Relaxed structures: Sc2O3

One point defect at a time was put into Sc2O3: O vacancy; O interstitial; Sc interstitial. The perfect cell has 40 atoms. Its lattice was held, and the atoms relaxed.

Sc2O3 (R-3c), relaxed in PBEsol (Quantum ESPRESSO):
{"group": "R-3c", "cell": {"a": 5.312, "c": 14.127}, "sites": [["O", "18e", 0, 0.2987, 0.75], ["Sc", "12c", 0, 0, 0.1439]]}

A neutral O vacancy in Sc2O3 (R-3c), 40-atom cell, relaxed in PBEsol (Quantum ESPRESSO):
{"group": "C2", "cell": {"a": 11.24, "b": 10.625, "c": 7.733, "beta": 94.44}, "sites": [["O", "2a", 0, 0.1011, 0], ["O", "2a", 0, 0.6006, 0], ["O", "2b", 0, 0.8991, 0.5], ["O", "4c", 0.0734, 0.176, 0.6488], ["O", "4c", 0.0746, 0.675, 0.6495], ["O", "4c", 0.0747, 0.8246, 0.149], ["O", "4c", 0.0748, 0.3243, 0.149], ["O", "4c", 0.1747, 0.0716, 0.3504], ["O", "4c", 0.1751, 0.4264, 0.8519], ["O", "4c", 0.1758, 0.5753, 0.3527], ["O", "4c", 0.1758, 0.9249, 0.8499], ["O", "4c", 0.2485, 0.3503, 0.4997], ["O", "4c", 0.2499, 0.1496, 0.9984], ["Sc", "4c", 0.106, 0.2511, 0.8924], ["Sc", "4c", 0.1062, 0.7497, 0.8943], ["Sc", "4c", 0.1064, 0.2484, 0.391], ["Sc", "4c", 0.1065, 0.7509, 0.3943], ["Sc", "4c", 0.143, 0.5001, 0.1089], ["Sc", "4c", 0.1438, 0.9998, 0.1032], ["Sc", "4c", 0.1438, 0.0004, 0.6057], ["Sc", "4c", 0.1466, 0.5017, 0.6092]]}

A neutral O interstitial in Sc2O3 (R-3c), 40-atom cell, relaxed in PBEsol (Quantum ESPRESSO):
{"group": "C2", "cell": {"a": 11.24, "b": 10.625, "c": 7.733, "beta": 94.44}, "sites": [["O", "2a", 0, 0.099, 0], ["O", "2a", 0, 0.5979, 0], ["O", "2b", 0, 0.8995, 0.5], ["O", "4c", 0.0209, 0.4186, 0.4111], ["O", "4c", 0.0719, 0.1787, 0.6442], ["O", "4c", 0.0738, 0.8227, 0.148], ["O", "4c", 0.0767, 0.6756, 0.6478], ["O", "4c", 0.0789, 0.3204, 0.1437], ["O", "4c", 0.1734, 0.0682, 0.3471], ["O", "4c", 0.1747, 0.9226, 0.8498], ["O", "4c", 0.1769, 0.4254, 0.8521], ["O", "4c", 0.1867, 0.5834, 0.3486], ["O", "4c", 0.2488, 0.8502, 0.5033], ["O", "4c", 0.2496, 0.1478, 0.9985], ["Sc", "4c", 0.1059, 0.7513, 0.3931], ["Sc", "4c", 0.1062, 0.7465, 0.894], ["Sc", "4c", 0.1063, 0.2509, 0.8917], ["Sc", "4c", 0.1123, 0.2419, 0.3874], ["Sc", "4c", 0.141, 0.9998, 0.6106], ["Sc", "4c", 0.1437, 0.997, 0.1008], ["Sc", "4c", 0.1443, 0.499, 0.1089], ["Sc", "4c", 0.1496, 0.5015, 0.6026]]}

A neutral Sc interstitial in Sc2O3 (R-3c), 40-atom cell, spin-polarized, relaxed in PBEsol (Quantum ESPRESSO):
{"group": "R-3", "cell": {"a": 10.625, "c": 14.127}, "sites": [["O", "18f", 0.0077, 0.3536, 0.2526], ["O", "18f", 0.01, 0.1583, 0.7633], ["O", "18f", 0.0155, 0.8418, 0.5838], ["O", "18f", 0.0191, 0.1889, 0.0799], ["Sc", "3b", 0, 0, 0.5], ["Sc", "6c", 0, 0, 0.1325], ["Sc", "6c", 0, 0, 0.3255], ["Sc", "18f", 0.0007, 0.5023, 0.3567], ["Sc", "18f", 0.0034, 0.5037, 0.8535]]}
